Relaxed structures: MoPt5

Films of MoPt5 with (010) faces were cut to different thicknesses. Each has the bulk's composition, and bare surfaces. The in-plane lattice was held at the bulk's, and all atoms relaxed.

MoPt5 (Cmmm), relaxed in PBEsol (VASP):
{"group": "Cmmm", "cell": {"a": 3.883, "b": 11.796, "c": 3.927}, "sites": [["Mo", "2a", 0, 0, 0], ["Pt", "2c", 0, 0.5, 0.5], ["Pt", "4i", 0, 0.3403, 0], ["Pt", "4j", 0, 0.164, 0.5]]}

The (010) surface of MoPt5 (Cmmm), 5.9 Å film, relaxed in r2SCAN (VASP):
6
Lattice="3.9552 0 0 0 3.9074 0 0 0 16.8703" pbc="T T F"
Pt 0 0 6.571
Pt 1.978 1.954 6.57
Pt 1.978 0 8.435
Mo 0 1.954 8.435
Pt 0 0 10.299
Pt 1.978 1.954 10.3

The (010) surface of MoPt5 (Cmmm), 5.9 Å film, relaxed in PBEsol (VASP):
6
Lattice="3.9273 0 0 0 3.883 0 0 0 16.8703" pbc="T T F"
Pt 0 0 6.584
Pt 1.964 1.941 6.583
Pt 1.964 0 8.435
Mo 0 1.941 8.435
Pt 0 0 10.287
Pt 1.964 1.941 10.287

The (010) surface of MoPt5 (Cmmm), 11.8 Å film, relaxed in r2SCAN (VASP):
12
Lattice="3.9552 0 0 0 3.9074 0 0 0 22.7686" pbc="T T F"
Pt 0 0 6.552
Pt 1.978 1.954 6.56
Pt 1.978 0 8.424
Mo 0 1.954 8.396
Pt 0 0 10.305
Pt 1.978 1.954 10.361
Pt 1.978 0 12.408
Pt 0 1.954 12.464
Pt 1.978 1.954 14.344
Mo 0 0 14.372
Pt 1.978 0 16.208
Pt 0 1.954 16.216

The (010) surface of MoPt5 (Cmmm), 11.8 Å film, relaxed in PBEsol (VASP):
12
Lattice="3.9273 0 0 0 3.883 0 0 0 22.7686" pbc="T T F"
Pt 0 0 6.587
Pt 1.964 1.941 6.593
Pt 1.964 0 8.446
Mo 0 1.941 8.419
Pt 0 0 10.321
Pt 1.964 1.941 10.371
Pt 1.964 0 12.398
Pt 0 1.941 12.447
Mo 0 0 14.349
Pt 1.964 1.941 14.323
Pt 1.964 0 16.175
Pt 0 1.941 16.182

The (010) surface of MoPt5 (Cmmm), 17.7 Å film, relaxed in r2SCAN (VASP):
18
Lattice="3.9552 0 0 0 3.9074 0 0 0 28.6668" pbc="T T F"
Pt 0 0 6.539
Pt 1.978 1.954 6.547
Pt 1.978 0 8.415
Mo 0 1.954 8.38
Pt 0 0 10.29
Pt 1.978 1.954 10.35
Pt 1.978 0 12.393
Pt 0 1.954 12.445
Mo 0 0 14.333
Pt 1.978 1.954 14.333
Pt 0 1.954 16.221
Pt 1.978 0 16.273
Pt 1.978 1.954 18.316
Pt 0 0 18.377
Pt 1.978 0 20.252
Mo 0 1.954 20.286
Pt 0 0 22.127
Pt 1.978 1.954 22.119

The (010) surface of MoPt5 (Cmmm), 17.7 Å film, relaxed in PBEsol (VASP):
18
Lattice="3.9273 0 0 0 3.883 0 0 0 28.6668" pbc="T T F"
Pt 0 0 6.588
Pt 1.964 1.941 6.594
Pt 1.964 0 8.449
Mo 0 1.941 8.417
Pt 0 0 10.321
Pt 1.964 1.941 10.375
Pt 1.964 0 12.402
Pt 0 1.941 12.449
Mo 0 0 14.333
Pt 1.964 1.941 14.333
Pt 0 1.941 16.218
Pt 1.964 0 16.265
Pt 0 0 18.346
Pt 1.964 1.941 18.291
Pt 1.964 0 20.217
Mo 0 1.941 20.249
Pt 0 0 22.079
Pt 1.964 1.941 22.072
